Trigonal Sr2OsRhO6 from first principles

This crystal was built from Sr2RuRhO6 (R-3) by replacing Ru by Os.

r2SCAN: meta-GGA DFT (VASP), gave the structure
HSE06: hybrid DFT (VASP), at the r2SCAN geometry
PBEsol: plane-wave DFT (Quantum ESPRESSO), relaxed for itself
CHGNet 0.3.0: machine-learned potential, relaxed for itself

Computing times, on virtual CPUs of a shared Intel Xeon server
Method | k-points | One run
r2SCAN (VASP) | 7×7×7 | not given
r2SCAN (GPAW) | 7×7×7 | 8.3 min on 8 CPUs
PBEsol (Quantum ESPRESSO) | 7×7×7 | not given
TPSS (VASP) | 7×7×7 | not given
mBEEF (VASP) | 7×7×7 | not given
HSE06 (VASP) | 6×6×6 | not given
HSEsol (VASP) | 4×4×4 | not given
CHGNet 0.3.0 | n/a | under 1 s on 1 CPU
One run is the wall time to compute the 10-atom cell from scratch, at fixed geometry with those k-points, plus any analysis of its bands, orbitals and charges, which differs between methods. HSE06 (VASP) takes its exact exchange from every second k-point along each axis.

Spin-orbit coupling is left out of the properties listed below, though the crystal holds Os. The density of states is a broadened average over interpolated bands, and can be 20% or more from the value at the Fermi level itself. The spins were started parallel, and another order may lie lower.

The crystal is trigonal, R-3 (No. 148, hexagonal axes), with a = 5.662 Å, c = 13.355 Å. Its sites are O 18f (0.2351, 0.3412, 0.0840); Sr 6c (0, 0, 0.2492); Os 3b (0, 0, 1/2); Rh 3a (0, 0, 0).

Band gap (eV): r2SCAN gives 0.07, HSE06 gives 1.42, PBEsol gives 0.00
Formation energy (eV/atom): r2SCAN gives −1.986, PBEsol gives −1.818
Spin moment per atom (μB): r2SCAN gives 0.30, HSE06 gives 0.30, PBEsol gives 0.26
Volume per atom (Å³): r2SCAN gives 12.36, PBEsol gives 12.10, CHGNet 0.3.0 gives 12.68
Bulk modulus (GPa): CHGNet 0.3.0 gives 135
Density of states at E_F (states/eV per atom): PBEsol gives 0.37

The r2SCAN gap is so narrow that the bands may be crossed or inverted. TPSS in the program VASP disagrees on the density of states at E_F, giving 0.16 states/eV per atom.

At 0 K, CHGNet 0.3.0 finds no imaginary vibration in a supercell of 80 atoms.